Relaxed structures: LiCl

In LiCl, a fraction x of the Cl atoms was replaced by I. Every composition used one cell of 8 atoms with 4 of these sites, and the atoms and the lattice relaxed.

Li4ICl3 (Pm-3m), unstable to distortion according to a learned potential, relaxed in PBE (VASP):
{"group": "Pm-3m", "cell": {"a": 5.429}, "sites": [["Cl", "3d", 0, 0, 0.5], ["I", "1b", 0.5, 0.5, 0.5], ["Li", "1a", 0, 0, 0], ["Li", "3c", 0, 0.5, 0.5]]}

Li2ICl (P4/mmm), relaxed in PBE (VASP):
{"group": "P4/mmm", "cell": {"a": 4.029, "c": 5.591}, "sites": [["Cl", "1c", 0.5, 0.5, 0], ["I", "1b", 0, 0, 0.5], ["Li", "1a", 0, 0, 0], ["Li", "1d", 0.5, 0.5, 0.5]]}
